Relaxed structures: CoAl

In CoAl, a fraction x of the Co atoms was replaced by Ir. Every composition used one cell of 6 atoms with 3 of these sites, and the atoms and the lattice relaxed.

CoAl (Pm-3m), relaxed in PBE (CP2K):
{"group": "Pm-3m", "cell": {"a": 2.842}, "sites": [["Al", "1a", 0, 0, 0], ["Co", "1b", 0.5, 0.5, 0.5]]}

Co2IrAl3 (P-3m1), relaxed in PBE (CP2K):
{"group": "P-3m1", "cell": {"a": 4.111, "c": 5.057}, "sites": [["Al", "1a", 0, 0, 0], ["Al", "2d", "1/3", "2/3", 0.681], ["Co", "2d", "1/3", "2/3", 0.167], ["Ir", "1b", 0, 0, 0.5]]}
